Computed properties of Ca4I5Br3 (Cm)

This crystal was derived from CaBr2 (Pnnm) by replacing 62.5% of the Br by I in an ordered pattern.

Method
The geometry is from r2SCAN (VASP, 450 eV cutoff) under symmetry constraints. Single-point runs followed with the hybrid HSE06@PBE (GPAW). Values from PBEsol (VASP) follow a separate relaxation.

Computing times, on virtual CPUs of a shared server
Method | k-points | One run
r2SCAN (VASP) | 4×4×4 | not given
r2SCAN (GPAW) | 4×4×4 | 18 min on 8 CPUs
PBEsol (VASP) | 4×4×4 | not given
HSE06@PBE (GPAW) | 2×2×2 | 2.8 min on 4 CPUs
One run is the wall time to compute the 12-atom cell from scratch, at fixed geometry with those k-points, plus any analysis of its bands, orbitals and charges, which differs between methods.

Spin-orbit coupling is left out of the properties listed below, though the crystal holds I. The formation energy's elemental references include the Br2 molecule and the I2 molecule.

Structure
The crystal is monoclinic, Cm (No. 8), with a = 14.049 Å, b = 9.051 Å, c = 9.779 Å, β = 131.5°. Its sites are Ca 2a (0.0002, 0, 0.984), 2a (0.4987, 0, 0.006), 4b (0.4983, 0.242, 0.507); Br 2a (0.9719, 0, 0.663), 2a (0.4729, 0, 0.676), 2a (0.5217, 0, 0.331); I 2a (0.0381, 0, 0.337), 4b (0.2974, 0.252, 0.826), 4b (0.2025, 0.252, 0.168).

Properties
Property | r2SCAN | HSE06@PBE | PBEsol
Band gap (eV) | 4.03 | 4.78 | 3.46
Formation energy (eV/atom) | −2.142 | n/a | −1.929
Volume per atom (Å³) | 38.78 | n/a | 37.14
Harmonic-mean electron mass (m_e) | 0.665 | n/a | 0.626
Harmonic-mean hole mass (m_e) | 1.33 | n/a | n/a

In r2SCAN the gap is direct in this ordered cell; the valence edge is mainly I p; the conduction edge is mainly Ca d. GLLB-SC in the program GPAW has no result, as it didn't converge within the allowed steps.

Stability
At 0 K, the machine-learned potential PET-OMat-S finds no imaginary vibration at the zone centre. Its r2SCAN energy of mixing from CaBr2 and CaI2 in the Pnnm structure is +10 meV/atom.